Relaxed structures: Sc2CoAs

Biaxial strain was applied to Sc2CoAs in the (010) plane. Positive strain is tensile. Indices refer to the conventional cell of the ordered crystal (Amm2). The atoms and the rest of the lattice relaxed, so that the only stress is the imposed one.

Sc2CoAs (Amm2), relaxed in PBEsol:
{"group": "Amm2", "cell": {"a": 3.855, "b": 3.56, "c": 9.819}, "sites": [["As", "2b", 0.5, 0, 0.572], ["Co", "2a", 0, 0, 0.7264], ["Sc", "2a", 0, 0, 0.0002], ["Sc", "2b", 0.5, 0, 0.2866]]}

Sc2CoAs (Amm2), relaxed in HSE06:
{"group": "Amm2", "cell": {"a": 3.966, "b": 3.51, "c": 9.893}, "sites": [["As", "2b", 0.5, 0, 0.571], ["Co", "2a", 0, 0, 0.7294], ["Sc", "2a", 0, 0, 0.9985], ["Sc", "2b", 0.5, 0, 0.2863]]}

Sc2CoAs (Amm2), -2.4% biaxial strain in the (010) plane, relaxed in r2SCAN:
{"group": "Amm2", "cell": {"a": 3.792, "b": 3.693, "c": 9.683}, "sites": [["As", "2b", 0.5, 0, 0.5716], ["Co", "2a", 0, 0, 0.7285], ["Sc", "2a", 0, 0, 0.999], ["Sc", "2b", 0.5, 0, 0.286]]}

Sc2CoAs (Amm2), -2.4% biaxial strain in the (010) plane, relaxed in PBEsol:
{"group": "Amm2", "cell": {"a": 3.762, "b": 3.662, "c": 9.583}, "sites": [["As", "2b", 0.5, 0, 0.5717], ["Co", "2a", 0, 0, 0.7278], ["Sc", "2a", 0, 0, 0.9993], ["Sc", "2b", 0.5, 0, 0.2863]]}

Sc2CoAs (Amm2), -2.4% biaxial strain in the (010) plane, relaxed in HSE06:
{"group": "Amm2", "cell": {"a": 3.871, "b": 3.578, "c": 9.656}, "sites": [["As", "2b", 0.5, 0, 0.5708], ["Co", "2a", 0, 0, 0.7301], ["Sc", "2a", 0, 0, 0.9979], ["Sc", "2b", 0.5, 0, 0.2864]]}

Sc2CoAs (Amm2), -1.2% biaxial strain in the (010) plane, relaxed in r2SCAN:
{"group": "Amm2", "cell": {"a": 3.838, "b": 3.644, "c": 9.802}, "sites": [["As", "2b", 0.5, 0, 0.5717], ["Co", "2a", 0, 0, 0.7281], ["Sc", "2a", 0, 0, 0.9993], ["Sc", "2b", 0.5, 0, 0.2861]]}

Sc2CoAs (Amm2), -1.2% biaxial strain in the (010) plane, relaxed in PBEsol:
{"group": "Amm2", "cell": {"a": 3.809, "b": 3.611, "c": 9.701}, "sites": [["As", "2b", 0.5, 0, 0.5719], ["Co", "2a", 0, 0, 0.727], ["Sc", "2a", 0, 0, 0.9998], ["Sc", "2b", 0.5, 0, 0.2865]]}

Sc2CoAs (Amm2), -1.2% biaxial strain in the (010) plane, relaxed in HSE06:
{"group": "Amm2", "cell": {"a": 3.918, "b": 3.541, "c": 9.775}, "sites": [["As", "2b", 0.5, 0, 0.5709], ["Co", "2a", 0, 0, 0.7299], ["Sc", "2a", 0, 0, 0.998], ["Sc", "2b", 0.5, 0, 0.2864]]}

Sc2CoAs (Amm2), +1.2% biaxial strain in the (010) plane, relaxed in r2SCAN:
{"group": "Amm2", "cell": {"a": 3.931, "b": 3.549, "c": 10.04}, "sites": [["As", "2b", 0.5, 0, 0.5716], ["Co", "2a", 0, 0, 0.728], ["Sc", "2a", 0, 0, 0.9998], ["Sc", "2b", 0.5, 0, 0.2858]]}

Sc2CoAs (Amm2), +1.2% biaxial strain in the (010) plane, relaxed in PBEsol:
{"group": "Amm2", "cell": {"a": 3.901, "b": 3.513, "c": 9.937}, "sites": [["As", "2b", 0.5, 0, 0.5721], ["Co", "2a", 0, 0, 0.7259], ["Sc", "2a", 0, 0, 0.0006], ["Sc", "2b", 0.5, 0, 0.2866]]}

Sc2CoAs (Amm2), +1.2% biaxial strain in the (010) plane, relaxed in HSE06:
{"group": "Amm2", "cell": {"a": 4.013, "b": 3.483, "c": 10.012}, "sites": [["As", "2b", 0.5, 0, 0.571], ["Co", "2a", 0, 0, 0.729], ["Sc", "2a", 0, 0, 0.999], ["Sc", "2b", 0.5, 0, 0.2861]]}

Sc2CoAs (Amm2), +2.4% biaxial strain in the (010) plane, relaxed in r2SCAN:
{"group": "Amm2", "cell": {"a": 3.978, "b": 3.507, "c": 10.159}, "sites": [["As", "2b", 0.5, 0, 0.5715], ["Co", "2a", 0, 0, 0.7282], ["Sc", "2a", 0, 0, 0], ["Sc", "2b", 0.5, 0, 0.2855]]}

Sc2CoAs (Amm2), +2.4% biaxial strain in the (010) plane, relaxed in PBEsol:
{"group": "Amm2", "cell": {"a": 3.947, "b": 3.471, "c": 10.055}, "sites": [["As", "2b", 0.5, 0, 0.5722], ["Co", "2a", 0, 0, 0.7255], ["Sc", "2a", 0, 0, 0.0011], ["Sc", "2b", 0.5, 0, 0.2864]]}

Sc2CoAs (Amm2), +2.4% biaxial strain in the (010) plane, relaxed in HSE06:
{"group": "Amm2", "cell": {"a": 4.061, "b": 3.459, "c": 10.131}, "sites": [["As", "2b", 0.5, 0, 0.5711], ["Co", "2a", 0, 0, 0.7285], ["Sc", "2a", 0, 0, 0.9999], ["Sc", "2b", 0.5, 0, 0.2857]]}

Sc2CoAs (Amm2), +2.4% biaxial strain in the (010) plane, other dimensions held, relaxed in r2SCAN:
{"group": "Amm2", "cell": {"a": 3.978, "b": 3.595, "c": 10.159}, "sites": [["As", "2b", 0.5, 0, 0.5721], ["Co", "2a", 0, 0, 0.727], ["Sc", "2a", 0, 0, 0.0011], ["Sc", "2b", 0.5, 0, 0.285]]}

Sc2CoAs (Amm2), +2.4% biaxial strain in the (010) plane, other dimensions held, relaxed in PBEsol:
{"group": "Amm2", "cell": {"a": 3.947, "b": 3.56, "c": 10.055}, "sites": [["As", "2b", 0.5, 0, 0.5728], ["Co", "2a", 0, 0, 0.7243], ["Sc", "2a", 0, 0, 0.0024], ["Sc", "2b", 0.5, 0, 0.2858]]}

Sc2CoAs (Amm2), +2.4% biaxial strain in the (010) plane, other dimensions held, relaxed in HSE06:
{"group": "Amm2", "cell": {"a": 4.061, "b": 3.51, "c": 10.131}, "sites": [["As", "2b", 0.5, 0, 0.5713], ["Co", "2a", 0, 0, 0.7284], ["Sc", "2a", 0, 0, 0.0001], ["Sc", "2b", 0.5, 0, 0.2854]]}
